Relaxed structures: Ba2SrTi3O9

In Ba2SrTi3O9, one Ti atom in 6 (site 1 of 2) was replaced by Sc or Fe. All runs used one cell of 30 atoms, in which the atoms and the lattice relaxed.

Ba2SrTi3O9 (Pm), relaxed in r2SCAN (VASP):
{"group": "Pm", "cell": {"a": 5.664, "b": 3.955, "c": 8.923, "beta": 108.5}, "sites": [["Ba", "1a", 0.002, 0, 0.3339], ["Ba", "1a", 0.6681, 0, 0.6661], ["O", "1a", 0.1595, 0, 0.6732], ["O", "1a", 0.4863, 0, 0.3268], ["O", "1a", 0.8199, 0, 0], ["O", "1b", 0.1553, 0.5, 0.1621], ["O", "1b", 0.3219, 0.5, 0.5042], ["O", "1b", 0.4849, 0.5, 0.8359], ["O", "1b", 0.649, 0.5, 0.1641], ["O", "1b", 0.8177, 0.5, 0.4958], ["O", "1b", 0.9932, 0.5, 0.8379], ["Sr", "1a", 0.3425, 0, 0], ["Ti", "1b", 0.1813, 0.5, 0.6709], ["Ti", "1b", 0.5104, 0.5, 0.3292], ["Ti", "1b", 0.8477, 0.5, 0]]}

Ba2SrTi3O9 (Pm), relaxed in PBE (VASP):
{"group": "Pm", "cell": {"a": 5.751, "b": 3.964, "c": 9.03, "beta": 108.56}, "sites": [["Ba", "1a", 0.0055, 0, 0.3342], ["Ba", "1a", 0.6713, 0, 0.6658], ["O", "1a", 0.1555, 0, 0.673], ["O", "1a", 0.4826, 0, 0.327], ["O", "1a", 0.8153, 0, 0], ["O", "1b", 0.1516, 0.5, 0.1615], ["O", "1b", 0.319, 0.5, 0.5062], ["O", "1b", 0.4813, 0.5, 0.8351], ["O", "1b", 0.6462, 0.5, 0.1649], ["O", "1b", 0.8127, 0.5, 0.4937], ["O", "1b", 0.99, 0.5, 0.8384], ["Sr", "1a", 0.3503, 0, 0], ["Ti", "1b", 0.1874, 0.5, 0.6714], ["Ti", "1b", 0.5161, 0.5, 0.3286], ["Ti", "1b", 0.855, 0.5, 0]]}

Sc substituting for Ti (site 1 of 2) in Ba2SrTi3O9 (Pm), 1 in 6, spin-polarized, relaxed in r2SCAN (VASP):
30
Lattice="-3.9972 0.0075 -5.6718 3.9972 0.0075 -5.6718 0 -8.5025 -2.8245" pbc="T T T"
O -0.007 -8.461 -13.179
Sr -0.008 -8.479 -10.397
O -0.001 -5.751 -10.356
Ti -1.999 -5.713 -10.405
Ba 0.01 -2.82 -10.388
O 1.999 -4.324 -9.01
O -1.999 -7.093 -8.94
O 1.999 -7.124 -8.936
O -1.999 -4.226 -8.927
O -1.999 -1.373 -8.917
Ti 1.999 -8.471 -7.6
Ti -1.999 -2.767 -7.621
O 0.007 -8.468 -7.507
Ba -3.985 -5.66 -7.548
Ba -0.013 -5.66 -7.548
O -0.081 -2.765 -7.508
Sc 1.999 -2.813 -7.543
O -1.999 -7.106 -6.087
O -1.999 -4.292 -6.079
O -1.999 -1.347 -6.117
O 1.999 -1.333 -6.054
O 1.999 -7.12 -6.048
O 1.999 -4.328 -6.031
Sr 0.008 -8.486 -4.725
O 0.001 -5.759 -4.685
Ti -1.999 -5.655 -4.741
Ba -0.01 -2.828 -4.716
Ti -1.999 -0.007 -4.721
O -1.999 -1.317 -3.317
O 0.081 -2.773 -1.836

Sc substituting for Ti (site 1 of 2) in Ba2SrTi3O9 (Pm), 1 in 6, spin-polarized, relaxed in PBE (VASP):
30
Lattice="-4.0131 -0.007 -5.735 4.0131 -0.007 -5.735 0 -8.5903 -2.8778" pbc="T T T"
O -0.011 -8.573 -13.323
Sr 0.002 -8.592 -10.579
O -0.006 -5.824 -10.471
Ba 0.017 -2.881 -10.527
O 2.007 -4.382 -9.108
O -2.007 -7.165 -9.026
O 2.007 -7.216 -9.025
O -2.007 -4.257 -9.015
O -2.007 -1.41 -9.01
Ti -2.007 -2.827 -7.764
Ti 2.007 -8.583 -7.746
Ba -3.996 -5.741 -7.664
Ba -0.017 -5.741 -7.664
Sc 2.007 -2.869 -7.651
O 0.011 -8.566 -7.588
O -0.081 -2.804 -7.577
O -2.007 -1.351 -6.161
O -2.007 -7.174 -6.131
O 2.007 -7.198 -6.11
O -2.007 -4.354 -6.142
O 2.007 -4.385 -6.099
O 2.007 -1.366 -6.121
Sr -0.002 -8.585 -4.844
Ti 2.007 -5.815 -4.839
Ti -2.007 -5.717 -4.835
Ba -0.017 -2.874 -4.792
Ti -2.007 -0.037 -4.811
O 0.006 -5.817 -4.736
O -2.007 -1.335 -3.346
O 0.081 -2.797 -1.842

Fe substituting for Ti (site 1 of 2) in Ba2SrTi3O9 (Pm), 1 in 6, spin-polarized, relaxed in r2SCAN (VASP):
30
Lattice="-3.9439 0.0435 -5.6453 3.9439 0.0435 -5.6453 0 -8.4384 -2.7583" pbc="T T T"
Ti -1.972 -5.546 -10.273
Ba 0.002 -2.735 -10.327
O -0.016 0.063 -10.339
O 0.018 -5.632 -10.231
O 1.972 -7.03 -8.85
O -1.972 -1.365 -8.886
O -1.972 -7.043 -8.85
O -1.972 -4.192 -8.836
O 1.972 -4.027 -8.764
Ti 1.972 -8.326 -7.453
Ba 0.024 -5.544 -7.47
Ba 3.92 -5.544 -7.47
Ti -1.972 -2.691 -7.549
O -0.002 -2.711 -7.473
Fe 1.972 -2.669 -7.543
Sr 0.022 0.046 -7.526
O 1.972 -1.396 -6.188
O -1.972 -1.342 -6.11
O 1.972 -7.091 -6.011
O -1.972 -7.002 -6.007
O -1.972 -4.215 -5.992
O 1.972 -4.293 -5.944
Ti -1.972 0.017 -4.755
Ti -1.972 -5.659 -4.745
Ba -0.002 -2.779 -4.681
O 0.016 0.02 -4.693
O -0.018 -5.676 -4.586
O -1.972 -1.283 -3.275
Sr -0.022 0.002 -1.881
O 0.002 -2.755 -1.828

Fe substituting for Ti (site 1 of 2) in Ba2SrTi3O9 (Pm), 1 in 6, spin-polarized, relaxed in PBE (VASP):
30
Lattice="-3.9406 0.0934 -5.7536 3.9406 0.0934 -5.7536 0 -8.5401 -2.7374" pbc="T T T"
Ba -0.001 -2.695 -10.52
O -0.021 0.157 -10.492
O 0.026 -5.633 -10.329
O -1.97 -1.327 -8.998
O -1.97 -7.096 -8.919
O 1.97 -7.068 -8.932
O -1.97 -4.151 -8.902
O 1.97 -3.979 -8.868
Sr 0.006 0.123 -7.77
Ti 1.97 -8.415 -7.668
Ti -1.97 -2.665 -7.732
Fe 1.97 -2.588 -7.718
Ba 0.023 -5.554 -7.59
Ba 3.918 -5.554 -7.59
O 0.033 -2.663 -7.566
O -1.97 -1.33 -6.176
O 1.97 -1.318 -6.237
O -1.97 -7.048 -6.051
O 1.97 -7.133 -6.023
O -1.97 -4.257 -6.027
O 1.97 -4.349 -5.944
Ti -1.97 0.056 -4.909
Ti -1.97 -5.697 -4.831
Ba 0.001 -2.789 -4.766
Ti 1.97 -5.708 -4.743
O 0.021 0.063 -4.738
O -0.026 -5.727 -4.575
O -1.97 -1.248 -3.305
Sr -0.006 0.029 -2.016
O -0.033 -2.757 -1.813
